Relaxed structures: ZrSnTe4

Sheets with different numbers of (100) layers were taken from layered ZrSnTe4, stacked as in the bulk. Indices refer to the conventional cell of the ordered crystal (P2/m). On the hexagonal axes of the simpler crystal in which Zr and Sn aren't told apart, (100) is of the type {0001}. Each sheet stands free in vacuum, and its atoms and in-plane lattice relaxed.

ZrSnTe4 (P2/m), relaxed in rVV10 (our DFT code):
{"group": "P2/m", "cell": {"a": 6.527, "b": 4.038, "c": 7.545, "beta": 90.79}, "sites": [["Sn", "1a", 0, 0, 0], ["Te", "2m", 0.2693, 0, 0.3441], ["Te", "2n", 0.2699, 0.5, 0.8165], ["Zr", "1f", 0, 0.5, 0.5]]}

ZrSnTe4 (P2/m), relaxed in r2SCAN+D3(BJ)-ATM (our DFT code):
{"group": "P2/m", "cell": {"a": 6.727, "b": 3.984, "c": 7.305, "beta": 90.35}, "sites": [["Sn", "1a", 0, 0, 0], ["Te", "2m", 0.2606, 0, 0.6629], ["Te", "2n", 0.2565, 0.5, 0.1784], ["Zr", "1f", 0, 0.5, 0.5]]}

ZrSnTe4 (P2/m), relaxed in LDA (SIESTA):
{"group": "P2/m", "cell": {"a": 6.32, "b": 3.922, "c": 7.333, "beta": 90.81}, "sites": [["Sn", "1a", 0, 0, 0], ["Te", "2m", 0.2753, 0, 0.3432], ["Te", "2n", 0.2748, 0.5, 0.8169], ["Zr", "1f", 0, 0.5, 0.5]]}

A sheet of ZrSnTe4 (P2/m), 1 layer, unstable to distortion according to a learned potential, relaxed in r2SCAN+D3(BJ) (our DFT code):
6
Lattice="3.9711 0 0 0 7.2174 0 0 0 16.52" pbc="T T F"
Te 0 2.45 6.484
Te 1.986 5.943 6.507
Sn 0 0 8.26
Zr 1.986 3.609 8.26
Te 1.986 1.274 10.013
Te 0 4.768 10.036

A sheet of ZrSnTe4 (P2/m), 1 layer, unstable to distortion according to a learned potential, relaxed in rVV10 (our DFT code):
6
Lattice="4.0243 0 0 0 7.308 0 0 0 16.52" pbc="T T F"
Te 0 2.506 6.451
Te 2.012 5.976 6.459
Sn 0 0 8.26
Zr 2.012 3.654 8.26
Te 2.012 1.332 10.061
Te 0 4.802 10.069

A sheet of ZrSnTe4 (P2/m), 1 layer, unstable to distortion according to a learned potential, relaxed in r2SCAN+D3(BJ)-ATM (our DFT code):
6
Lattice="3.9728 0 0 0 7.2225 0 0 0 16.52" pbc="T T F"
Te 0 2.451 6.486
Te 1.986 5.947 6.509
Sn 0 0 8.26
Zr 1.986 3.611 8.26
Te 1.986 1.275 10.011
Te 0 4.771 10.034

A sheet of ZrSnTe4 (P2/m), 1 layer, unstable to distortion according to a learned potential, relaxed in LDA (SIESTA):
6
Lattice="3.9138 0 0 0 7.1012 0 0 0 16.52" pbc="T T F"
Te 0 2.421 6.479
Te 1.957 5.815 6.487
Sn 0 0 8.26
Zr 1.957 3.551 8.26
Te 1.957 1.286 10.033
Te 0 4.68 10.041

A sheet of ZrSnTe4 (P2/m), 2 layers, relaxed in r2SCAN+D3(BJ) (our DFT code):
12
Lattice="3.9675 0 0 0 7.2332 0 0 0 23.0427" pbc="T T F"
Te 0 2.559 6.349
Te 1.984 5.973 6.352
Sn 0 0.108 8.026
Zr 1.984 3.681 8.193
Te 1.984 1.288 9.837
Te 0 4.871 9.903
Te 0 2.423 13.14
Te 1.984 6.006 13.206
Zr 1.984 3.613 14.85
Sn 0 7.186 15.017
Te 1.984 1.321 16.691
Te 0 4.735 16.694

A sheet of ZrSnTe4 (P2/m), 2 layers, relaxed in rVV10 (our DFT code):
12
Lattice="4.0222 0 0 0 7.3464 0 0 0 23.0427" pbc="T T F"
Te 0 2.683 6.347
Te 2.011 5.95 6.303
Sn 0 0.139 7.941
Zr 2.011 3.742 8.293
Te 2.011 1.286 9.861
Te 0 4.937 9.991
Te 0 2.471 13.052
Te 2.011 6.122 13.182
Zr 2.011 3.666 14.749
Sn 0 7.269 15.102
Te 2.011 1.458 16.74
Te 0 4.725 16.696

A sheet of ZrSnTe4 (P2/m), 2 layers, relaxed in r2SCAN+D3(BJ)-ATM (our DFT code):
12
Lattice="3.9713 0 0 0 7.2402 0 0 0 23.0427" pbc="T T F"
Te 0 2.564 6.334
Te 1.986 5.983 6.338
Sn 0 0.109 8.012
Zr 1.986 3.688 8.176
Te 1.986 1.293 9.82
Te 0 4.878 9.886
Te 0 2.423 13.157
Te 1.986 6.008 13.223
Zr 1.986 3.613 14.867
Sn 0 7.192 15.031
Te 1.986 1.318 16.705
Te 0 4.737 16.708

A sheet of ZrSnTe4 (P2/m), 2 layers, relaxed in LDA (SIESTA):
12
Lattice="3.9115 0 0 0 7.132 0 0 0 23.0427" pbc="T T F"
Te 1.956 5.785 6.448
Te 0 2.57 6.487
Sn 0 0.104 8.092
Zr 1.956 3.62 8.381
Te 1.956 1.25 9.965
Te 0 4.795 10.073
Te 0 2.397 12.97
Te 1.956 5.942 13.078
Zr 1.956 3.572 14.662
Sn 0 7.088 14.951
Te 1.956 1.407 16.595
Te 0 4.622 16.556
